Relaxed structures: InLiO

In InLiO, one O atom in 8 was replaced by N or F. All runs used one cell of 24 atoms, in which the atoms and the lattice relaxed.

N substituting for O in InLiO (P4/mmm), 1 in 8, relaxed in PBEsol (Quantum ESPRESSO):
{"group": "I4/mmm", "cell": {"a": 8.514, "c": 8.804}, "sites": [["In", "4d", 0, 0.5, 0.25], ["In", "4e", 0, 0, 0.2573], ["In", "8f", 0.25, 0.25, 0.25], ["Li", "8i", 0, 0.2444, 0], ["Li", "8j", 0, 0.2564, 0.5], ["N", "2b", 0, 0, 0.5], ["O", "2a", 0, 0, 0], ["O", "4c", 0, 0.5, 0], ["O", "8h", 0.2434, 0.2434, 0]]}

F substituting for O in InLiO (P4/mmm), 1 in 8, relaxed in PBEsol (Quantum ESPRESSO):
{"group": "I4/mmm", "cell": {"a": 8.385, "c": 9.12}, "sites": [["F", "2b", 0, 0, 0.5], ["In", "4d", 0, 0.5, 0.25], ["In", "4e", 0, 0, 0.2325], ["In", "8f", 0.25, 0.25, 0.25], ["Li", "8i", 0, 0.2586, 0], ["Li", "8j", 0, 0.2598, 0.5], ["O", "2a", 0, 0, 0], ["O", "4c", 0, 0.5, 0], ["O", "8h", 0.2452, 0.2452, 0.5]]}
